Relaxed structures: Cd3B2Pb3C2

Hydrostatic pressure was applied to Cd3B2Pb3C2. The atoms and the lattice relaxed at each pressure.

Cd3B2Pb3C2 (P-6m2), unstable to distortion according to a learned potential, relaxed in PBE (VASP):
{"group": "P-6m2", "cell": {"a": 3.982, "c": 14.587}, "sites": [["B", "2g", 0, 0, 0.2536], ["C", "1c", "1/3", "2/3", 0], ["C", "1f", "2/3", "1/3", 0.5], ["Cd", "1a", 0, 0, 0], ["Cd", "2i", "2/3", "1/3", 0.3288], ["Pb", "1b", 0, 0, 0.5], ["Pb", "2h", "1/3", "2/3", 0.1717]]}

Cd3B2Pb3C2 (P-6m2), at 4 GPa, relaxed in PBE (VASP):
{"group": "P-6m2", "cell": {"a": 3.922, "c": 14.235}, "sites": [["B", "2g", 0, 0, 0.2531], ["C", "1c", "1/3", "2/3", 0], ["C", "1f", "2/3", "1/3", 0.5], ["Cd", "1a", 0, 0, 0], ["Cd", "2i", "2/3", "1/3", 0.3289], ["Pb", "1b", 0, 0, 0.5], ["Pb", "2h", "1/3", "2/3", 0.1715]]}

Cd3B2Pb3C2 (P-6m2), at 8 GPa, relaxed in PBE (VASP):
{"group": "P-6m2", "cell": {"a": 3.871, "c": 14.004}, "sites": [["B", "2g", 0, 0, 0.2531], ["C", "1c", "1/3", "2/3", 0], ["C", "1f", "2/3", "1/3", 0.5], ["Cd", "1a", 0, 0, 0], ["Cd", "2i", "2/3", "1/3", 0.329], ["Pb", "1b", 0, 0, 0.5], ["Pb", "2h", "1/3", "2/3", 0.1715]]}

Cd3B2Pb3C2 (P-6m2), at 12 GPa, relaxed in PBE (VASP):
{"group": "P-6m2", "cell": {"a": 3.825, "c": 13.833}, "sites": [["B", "2g", 0, 0, 0.2532], ["C", "1c", "1/3", "2/3", 0], ["C", "1f", "2/3", "1/3", 0.5], ["Cd", "1a", 0, 0, 0], ["Cd", "2i", "2/3", "1/3", 0.3292], ["Pb", "1b", 0, 0, 0.5], ["Pb", "2h", "1/3", "2/3", 0.1714]]}

Cd3B2Pb3C2 (P-6m2), at 16 GPa, relaxed in PBE (VASP):
{"group": "P-6m2", "cell": {"a": 3.785, "c": 13.686}, "sites": [["B", "2g", 0, 0, 0.2534], ["C", "1c", "1/3", "2/3", 0], ["C", "1f", "2/3", "1/3", 0.5], ["Cd", "1a", 0, 0, 0], ["Cd", "2i", "2/3", "1/3", 0.3293], ["Pb", "1b", 0, 0, 0.5], ["Pb", "2h", "1/3", "2/3", 0.1714]]}
